Computed properties of NbWCu2Rh2 (Imm2)

NbWCu2Rh2 was derived from NbWRu2Co2 (Imm2; itself made from NbCo2 by substitution) by replacing Co by Rh, then replacing Ru by Cu.

r2SCAN: meta-GGA DFT (our DFT code), gave the structure
HSE06: hybrid DFT (our DFT code), relaxed for itself
PBEsol: plane-wave DFT (our DFT code), relaxed for itself
SevenNet-l3i5: machine-learned potential, relaxed for itself

Computing times, on virtual CPUs of a shared AMD EPYC server
Method | k-points | One run
r2SCAN (our DFT code) | 11×11×11 | 2.4 min on 1 CPU
r2SCAN (VASP) | 11×11×11 | not given
PBEsol (our DFT code) | 11×11×11 | 2 min on 1 CPU
r2SCAN+rVV10 (our DFT code) | 11×11×11 | 2.5 min on 2 CPUs
HSE06 (our DFT code) | 9×9×9 | 85 s on 8 CPUs
HSEsol (our DFT code) | 9×9×9 | 87 s on 8 CPUs
SevenNet-l3i5 | n/a | under 1 s on 1 CPU
One run is the wall time to compute the 6-atom cell from scratch, at fixed geometry with those k-points, plus any analysis of its bands, orbitals and charges, which differs between methods.

HSE06 tends to make a metal's bands too wide and its moments too large, so a GGA is often nearer to measurement. The density of states is a broadened average over interpolated bands, and can be 20% or more from the value at the Fermi level itself.

The crystal is orthorhombic (Imm2). Its primitive cell in POSCAR format:
NbWCu2Rh2
1.0
-2.3576 2.5814 3.4656
2.3576 -2.5814 3.4656
2.3576 2.5814 -3.4656
Rh Nb Cu W
2 1 2 1
Direct
0.8717 0.6236 0.2481
0.3755 0.6236 0.7519
0.9989 0.9989 0
0.3744 0.6252 0.2508
0.3744 0.1236 0.7492
0.7551 0.2551 0.5

Property | Method and value
Formation energy (eV/atom) | r2SCAN gives 0.048, HSE06 gives 0.091, PBEsol gives 0.041, SevenNet-l3i5 gives −0.054
Volume per atom (Å³) | r2SCAN gives 14.06, HSE06 gives 14.03, PBEsol gives 13.86, SevenNet-l3i5 gives 14.49
Density of states at E_F (states/eV per atom) | r2SCAN gives 0.96, HSE06 gives 0.74, PBEsol gives 1.00
Highest phonon at Γ (cm⁻¹) | PBEsol gives 395, SevenNet-l3i5 gives 348

It has no band gap in r2SCAN, and the states at the Fermi level are mainly Rh d and W d. It has none in HSE06 or HSEsol either.

At 0 K, PBEsol finds it unstable, with imaginary vibration at the zone centre (down to 70i cm⁻¹). In r2SCAN it is unstable against its elements.